Crystal record: CsTeSe2 (C2/c)

This crystal was modelled from RbTeSe2 (C2/c) by replacing Rb by Cs.

Structure relaxed by r2SCAN in the program VASP. Relaxed separately: PBEsol (VASP) and mBEEF (VASP).

Computing times, on virtual CPUs of a shared Intel Xeon server
Method | k-points | One run
r2SCAN (VASP) | 4×4×4 | not given
r2SCAN (GPAW) | 4×4×4 | 2.3 min on 6 CPUs
PBEsol (VASP) | 4×4×4 | not given
mBJ (VASP) | 4×4×4 | not given
mBEEF (VASP) | 4×4×4 | not given
sX-LDA (VASP) | 2×2×2 | not given
HSE06 (VASP) | 3×3×3 | not given
One run is the wall time to compute the 8-atom cell from scratch, at fixed geometry with those k-points, plus any analysis of its bands, orbitals and charges, which differs between methods. Semilocal runs correct the energies, forces and stresses of HSE06 (VASP) for a coarse k-mesh, and a single run's time leaves them out.

mBEEF is a meta-GGA that was fitted to molecules, solids and adsorption together.

Property | r2SCAN | PBEsol | mBEEF
Formation energy (eV/atom) | −0.614 | −0.474 | −0.620
Volume per atom (Å³) | 46.95 | 44.36 | 48.28
Highest TO phonon at Γ (cm⁻¹) | n/a | 248 | n/a

It has no band gap in r2SCAN. It has none in HSE06 either. The machine-learned potential SevenNet-0+D3(BJ) has no result, as it relaxes the parent to another structure.

At 0 K, PBEsol finds it unstable, with imaginary vibration at the zone centre (down to 31i cm⁻¹).

{"space_group": "C2/c (No. 15)", "abc_angstrom": [9.607, 10.989, 8.38], "angles": [90, 121.88, 90], "sites": [["Se", "8f", 0.2162, 0.1581, 0.2707], ["Cs", "4e", 0, 0.1251, 0.75], ["Te", "4e", 0, 0.2902, 0.25]]}

Cs has 6 Se at 3.69 to 3.73 Å.